Relaxed structures: Co2FeSi

In Co2FeSi, one Co atom in 16 was replaced by Cu, Zn or Pt. All runs used one cell of 32 atoms, in which the atoms and the lattice relaxed.

Co2FeSi (Fm-3m), spin-polarized, relaxed in r2SCAN+rVV10:
{"group": "Fm-3m", "cell": {"a": 5.585}, "sites": [["Co", "8c", 0.25, 0.25, 0.25], ["Fe", "4a", 0, 0, 0], ["Si", "4b", 0, 0, 0.5]]}

Cu substituting for Co in Co2FeSi (Fm-3m), 1 in 16, spin-polarized, relaxed in r2SCAN:
{"group": "F-43m", "cell": {"a": 11.213}, "sites": [["Co", "4b", 0, 0, 0.5], ["Co", "4c", 0.25, 0.25, 0.25], ["Co", "4d", 0.25, 0.25, 0.75], ["Co", "24f", 0, 0, 0.2503], ["Co", "24g", 0.0003, 0.25, 0.75], ["Cu", "4a", 0, 0, 0], ["Fe", "16e", 0.1249, 0.1249, 0.6249], ["Fe", "16e", 0.1256, 0.1256, 0.1256], ["Si", "16e", 0.1251, 0.1251, 0.3749], ["Si", "16e", 0.1259, 0.1259, 0.8741]]}

Cu substituting for Co in Co2FeSi (Fm-3m), 1 in 16, spin-polarized, relaxed in PBEsol:
{"group": "F-43m", "cell": {"a": 11.114}, "sites": [["Co", "4b", 0, 0, 0.5], ["Co", "4c", 0.25, 0.25, 0.25], ["Co", "4d", 0.25, 0.25, 0.75], ["Co", "24f", 0, 0, 0.2503], ["Co", "24g", 0.0006, 0.25, 0.75], ["Cu", "4a", 0, 0, 0], ["Fe", "16e", 0.1245, 0.1245, 0.6245], ["Fe", "16e", 0.126, 0.126, 0.126], ["Si", "16e", 0.125, 0.125, 0.375], ["Si", "16e", 0.126, 0.126, 0.874]]}

Cu substituting for Co in Co2FeSi (Fm-3m), 1 in 16, spin-polarized, relaxed in r2SCAN+rVV10:
{"group": "F-43m", "cell": {"a": 11.184}, "sites": [["Co", "4b", 0, 0, 0.5], ["Co", "4c", 0.25, 0.25, 0.25], ["Co", "4d", 0.25, 0.25, 0.75], ["Co", "24f", 0, 0, 0.2502], ["Co", "24g", 0.0003, 0.25, 0.75], ["Cu", "4a", 0, 0, 0], ["Fe", "16e", 0.1248, 0.1248, 0.6248], ["Fe", "16e", 0.1256, 0.1256, 0.1256], ["Si", "16e", 0.1251, 0.1251, 0.3749], ["Si", "16e", 0.1259, 0.1259, 0.8741]]}

Cu substituting for Co in Co2FeSi (Fm-3m), 1 in 16, spin-polarized, relaxed in HSEsol:
{"group": "F-43m", "cell": {"a": 11.143}, "sites": [["Co", "4b", 0, 0, 0.5], ["Co", "4c", 0.25, 0.25, 0.25], ["Co", "4d", 0.25, 0.25, 0.75], ["Co", "24f", 0, 0, 0.2506], ["Co", "24g", 0.0005, 0.25, 0.75], ["Cu", "4a", 0, 0, 0], ["Fe", "16e", 0.1248, 0.1248, 0.6248], ["Fe", "16e", 0.1255, 0.1255, 0.1255], ["Si", "16e", 0.1252, 0.1252, 0.3748], ["Si", "16e", 0.1262, 0.1262, 0.8738]]}

Zn substituting for Co in Co2FeSi (Fm-3m), 1 in 16, spin-polarized, relaxed in r2SCAN:
{"group": "F-43m", "cell": {"a": 11.245}, "sites": [["Co", "4b", 0, 0, 0.5], ["Co", "4c", 0.25, 0.25, 0.25], ["Co", "4d", 0.25, 0.25, 0.75], ["Co", "24f", 0, 0, 0.2492], ["Co", "24g", 0.0003, 0.25, 0.75], ["Fe", "16e", 0.1244, 0.1244, 0.6244], ["Fe", "16e", 0.1265, 0.1265, 0.1265], ["Si", "16e", 0.1249, 0.1249, 0.3751], ["Si", "16e", 0.1285, 0.1285, 0.8716], ["Zn", "4a", 0, 0, 0]]}

Zn substituting for Co in Co2FeSi (Fm-3m), 1 in 16, spin-polarized, relaxed in PBEsol:
{"group": "F-43m", "cell": {"a": 11.134}, "sites": [["Co", "4b", 0, 0, 0.5], ["Co", "4c", 0.25, 0.25, 0.25], ["Co", "4d", 0.25, 0.25, 0.75], ["Co", "24f", 0, 0, 0.2485], ["Co", "24g", 0.0008, 0.25, 0.75], ["Fe", "16e", 0.1234, 0.1234, 0.6234], ["Fe", "16e", 0.1268, 0.1268, 0.1268], ["Si", "16e", 0.1248, 0.1248, 0.3752], ["Si", "16e", 0.1291, 0.1291, 0.8709], ["Zn", "4a", 0, 0, 0]]}

Zn substituting for Co in Co2FeSi (Fm-3m), 1 in 16, spin-polarized, relaxed in r2SCAN+rVV10:
{"group": "F-43m", "cell": {"a": 11.215}, "sites": [["Co", "4b", 0, 0, 0.5], ["Co", "4c", 0.25, 0.25, 0.25], ["Co", "4d", 0.25, 0.25, 0.75], ["Co", "24f", 0, 0, 0.249], ["Co", "24g", 0.0002, 0.25, 0.75], ["Fe", "16e", 0.1244, 0.1244, 0.6244], ["Fe", "16e", 0.1265, 0.1265, 0.1265], ["Si", "16e", 0.1249, 0.1249, 0.3751], ["Si", "16e", 0.1284, 0.1284, 0.8716], ["Zn", "4a", 0, 0, 0]]}

Zn substituting for Co in Co2FeSi (Fm-3m), 1 in 16, spin-polarized, relaxed in HSE06:
{"group": "F-43m", "cell": {"a": 11.288}, "sites": [["Co", "4b", 0, 0, 0.5], ["Co", "4c", 0.25, 0.25, 0.25], ["Co", "4d", 0.25, 0.25, 0.75], ["Co", "24f", 0, 0, 0.2491], ["Co", "24g", 0.0007, 0.25, 0.75], ["Fe", "16e", 0.1243, 0.1243, 0.6243], ["Fe", "16e", 0.1267, 0.1267, 0.1267], ["Si", "16e", 0.1249, 0.1249, 0.3751], ["Si", "16e", 0.129, 0.129, 0.871], ["Zn", "4a", 0, 0, 0]]}

Zn substituting for Co in Co2FeSi (Fm-3m), 1 in 16, spin-polarized, relaxed in HSEsol:
{"group": "F-43m", "cell": {"a": 11.178}, "sites": [["Co", "4b", 0, 0, 0.5], ["Co", "4c", 0.25, 0.25, 0.25], ["Co", "4d", 0.25, 0.25, 0.75], ["Co", "24f", 0, 0, 0.2489], ["Co", "24g", 0.0004, 0.25, 0.75], ["Fe", "16e", 0.1242, 0.1242, 0.6242], ["Fe", "16e", 0.1265, 0.1265, 0.1265], ["Si", "16e", 0.125, 0.125, 0.375], ["Si", "16e", 0.1288, 0.1288, 0.8712], ["Zn", "4a", 0, 0, 0]]}

Pt substituting for Co in Co2FeSi (Fm-3m), 1 in 16, spin-polarized, relaxed in r2SCAN:
{"group": "F-43m", "cell": {"a": 11.284}, "sites": [["Co", "4b", 0, 0, 0.5], ["Co", "4c", 0.25, 0.25, 0.25], ["Co", "4d", 0.25, 0.25, 0.75], ["Co", "24f", 0, 0, 0.25], ["Co", "24g", 0.0003, 0.25, 0.75], ["Fe", "16e", 0.1247, 0.1247, 0.6247], ["Fe", "16e", 0.1297, 0.1297, 0.1297], ["Pt", "4a", 0, 0, 0], ["Si", "16e", 0.124, 0.124, 0.376], ["Si", "16e", 0.1287, 0.1287, 0.8713]]}

Pt substituting for Co in Co2FeSi (Fm-3m), 1 in 16, spin-polarized, relaxed in PBEsol:
{"group": "F-43m", "cell": {"a": 11.165}, "sites": [["Co", "4b", 0, 0, 0.5], ["Co", "4c", 0.25, 0.25, 0.25], ["Co", "4d", 0.25, 0.25, 0.75], ["Co", "24f", 0, 0, 0.2488], ["Co", "24g", 0.0023, 0.25, 0.75], ["Fe", "16e", 0.1236, 0.1236, 0.6236], ["Fe", "16e", 0.1311, 0.1311, 0.1311], ["Pt", "4a", 0, 0, 0], ["Si", "16e", 0.1244, 0.1244, 0.3756], ["Si", "16e", 0.1289, 0.1289, 0.8711]]}

Pt substituting for Co in Co2FeSi (Fm-3m), 1 in 16, spin-polarized, relaxed in r2SCAN+rVV10:
{"group": "F-43m", "cell": {"a": 11.254}, "sites": [["Co", "4b", 0, 0, 0.5], ["Co", "4c", 0.25, 0.25, 0.25], ["Co", "4d", 0.25, 0.25, 0.75], ["Co", "24f", 0, 0, 0.2498], ["Co", "24g", 0.0003, 0.25, 0.75], ["Fe", "16e", 0.1246, 0.1246, 0.6246], ["Fe", "16e", 0.1297, 0.1297, 0.1297], ["Pt", "4a", 0, 0, 0], ["Si", "16e", 0.124, 0.124, 0.376], ["Si", "16e", 0.1287, 0.1287, 0.8713]]}

Pt substituting for Co in Co2FeSi (Fm-3m), 1 in 16, spin-polarized, relaxed in HSE06:
{"group": "F-43m", "cell": {"a": 11.332}, "sites": [["Co", "4b", 0, 0, 0.5], ["Co", "4c", 0.25, 0.25, 0.25], ["Co", "4d", 0.25, 0.25, 0.75], ["Co", "24f", 0, 0, 0.2499], ["Co", "24g", 0.0003, 0.25, 0.75], ["Fe", "16e", 0.1248, 0.1248, 0.6248], ["Fe", "16e", 0.13, 0.13, 0.13], ["Pt", "4a", 0, 0, 0], ["Si", "16e", 0.1239, 0.1239, 0.3761], ["Si", "16e", 0.1285, 0.1285, 0.8715]]}

Pt substituting for Co in Co2FeSi (Fm-3m), 1 in 16, spin-polarized, relaxed in HSEsol:
{"group": "F-43m", "cell": {"a": 11.226}, "sites": [["Co", "4b", 0, 0, 0.5], ["Co", "4c", 0.25, 0.25, 0.25], ["Co", "4d", 0.25, 0.25, 0.75], ["Co", "24f", 0, 0, 0.2494], ["Co", "24g", 0.0002, 0.25, 0.75], ["Fe", "16e", 0.1246, 0.1246, 0.6246], ["Fe", "16e", 0.13, 0.13, 0.13], ["Pt", "4a", 0, 0, 0], ["Si", "16e", 0.1238, 0.1238, 0.3762], ["Si", "16e", 0.1287, 0.1287, 0.8713]]}
